Computed properties of Au2Ag3In2 (C2/m)

The starting structure is a calculated one from the Alexandria database (agm003305375).

Method
We optimised the atoms and lattice with plane-wave r2SCAN in our DFT code, keeping the symmetry. For comparison we relaxed it with PBEsol (our DFT code) and the machine-learned potential PET-MAD-S 1.6.

Computing times, on virtual CPUs of a shared Intel Xeon server
Method | k-points | One run
r2SCAN (our DFT code) | 10×10×6 | 2.2 min on 2 CPUs
r2SCAN (VASP) | 10×10×6 | not given
PBEsol (our DFT code) | 10×10×6 | 2.3 min on 1 CPU
r2SCAN+SOC (our DFT code) | 10×10×6 | 2.4 min on 6 CPUs
OFR2 (VASP) | 10×10×6 | not given
HSE06 (our DFT code) | 10×10×6 | 2.1 min on 12 CPUs
PET-MAD-S 1.6 | n/a | under 1 s on 1 CPU
One run is the wall time to compute the 7-atom cell from scratch, at fixed geometry with those k-points, plus any analysis of its bands, orbitals and charges, which differs between methods.

The density of states is a broadened average over interpolated bands, and can be 20% or more from the value at the Fermi level itself.

Properties
Property | Method and value
Formation energy (eV/atom) | r2SCAN gives −0.097, PBEsol gives −0.093, PET-MAD-S 1.6 gives −0.081
Volume per atom (Å³) | r2SCAN gives 18.76, PBEsol gives 18.16, PET-MAD-S 1.6 gives 18.84
Bulk modulus (GPa) | PBEsol gives 107, PET-MAD-S 1.6 gives 78
Density of states at E_F (states/eV per atom) | r2SCAN gives 0.26, PBEsol gives 0.27
Highest phonon at Γ (cm⁻¹) | PBEsol gives 153, PET-MAD-S 1.6 gives 149

It has no band gap in r2SCAN. It has none in HSE06 either.

Stability
At 0 K, PBEsol finds no imaginary vibration at the zone centre.

Structure
{"space_group": "C2/m (No. 12)", "abc_angstrom": [9.699, 4.046, 6.734], "angles": [90, 96.56, 90], "sites": [["Ag", "2a", 0, 0, 0], ["Ag", "4i", 0.7099, 0, 0.1314], ["In", "4i", 0.1348, 0, 0.4085], ["Au", "4i", 0.4175, 0, 0.2856]]}